SrCd2H6 (C2/m)

This crystal was modelled from SrZn2F6 (C2/m) by replacing Zn by Cd, then replacing F by H.

HSE06: hybrid DFT (VASP), gave the structure
r2SCAN: meta-GGA DFT (VASP), relaxed for itself
GLLB-SC: DFT with a model potential (GPAW), at the HSE06 geometry

Computing times, on virtual CPUs of a shared Intel Xeon server
Method | k-points | One run
HSE06 (VASP) | 4×4×2 | not given
r2SCAN (VASP) | 7×7×4 | not given
GLLB-SC (GPAW) | 7×7×4 | 4.1 min on 2 CPUs
LC-ωPBE (VASP) | 4×4×2 | not given
One run is the wall time to compute the 9-atom cell from scratch, at fixed geometry with those k-points, plus any analysis of its bands, orbitals and charges, which differs between methods. Semilocal runs correct the energies, forces and stresses of HSE06 (VASP) for a coarse k-mesh, and a single run's time leaves them out.

The cell's proportions changed by 32% as it relaxed. A machine-learned potential finds that this structure, once disturbed, distorts and gains at least 41 meV per atom. The HSE06 k-mesh is coarse, which can put its gap about 0.05 eV off.

data_SrCd2H6
_symmetry_space_group_name_H-M 'C2/m'
_symmetry_Int_Tables_number 12
_cell_length_a 11.628
_cell_length_b 4.373
_cell_length_c 8.454
_cell_angle_alpha 90
_cell_angle_beta 132.37
_cell_angle_gamma 90
loop_
_atom_site_label
_atom_site_fract_x
_atom_site_fract_y
_atom_site_fract_z
H1 0.0178 0 0.3204
H2 0.2651 0 0.114
H3 0.6542 0 0.1717
Cd1 0.1808 0 0.8085
Sr1 0 0 0

Property | HSE06 | r2SCAN | GLLB-SC
Band gap (eV) | 2.62 | 1.73 | 3.89
Formation energy (eV/atom) | −0.009 | −0.037 | n/a
Volume per atom (Å³) | 17.64 | 16.26 | n/a
Harmonic-mean electron mass (m_e) | n/a | n/a | 0.734

In HSE06 the gap is indirect; the valence edge is mainly H s and Cd d; the conduction edge is mainly Sr d and Cd p. LC-ωPBE typically makes a semiconductor's gap 4.5 eV too wide. The hybrid LC-ωPBE in the program VASP disagrees on the band gap, giving 7.24 eV. Local-orbital LDA in the program SIESTA has no result, as it relaxes the crystal to another structure. The machine-learned potential SevenNet-l3i5+D3(BJ) has no result, as it relaxes the crystal to another structure.